Relaxed structures: SnC

Films of SnC with (110) faces were cut to different thicknesses. Hydrogen caps every broken bond. The in-plane lattice was held at the bulk's, and all atoms relaxed.

The (110) surface of SnC (F-43m), 7.2 Å film, hydrogen-capped, relaxed in PBE (VASP):
12
Lattice="5.0873 0 0 0 3.5973 0 0 0 21.261" pbc="T T F"
H 1.569 1.799 6.503
H 4.416 0 7.094
Sn 2.556 1.799 7.941
C 3.782 0 7.997
Sn 0.017 0 9.74
C 1.288 1.799 9.725
C 3.831 0 11.536
Sn 2.561 1.799 11.521
Sn 0.012 0 13.32
C 1.238 1.799 13.264
H 1.872 1.799 14.167
H 4.112 0 14.758

The (110) surface of SnC (F-43m), 9.0 Å film, hydrogen-capped, relaxed in PBE (VASP):
14
Lattice="5.0873 0 0 0 3.5973 0 0 0 23.0621" pbc="T T F"
H 1.561 1.799 6.511
H 4.412 0 7.089
Sn 2.556 1.799 7.945
C 3.782 0 7.994
Sn 0.015 0 9.738
C 1.286 1.799 9.73
C 3.832 0 11.531
Sn 2.558 1.799 11.531
Sn 0.015 0 13.324
C 1.286 1.799 13.332
C 3.782 0 15.068
Sn 2.556 1.799 15.117
H 4.412 0 15.973
H 1.561 1.799 16.551
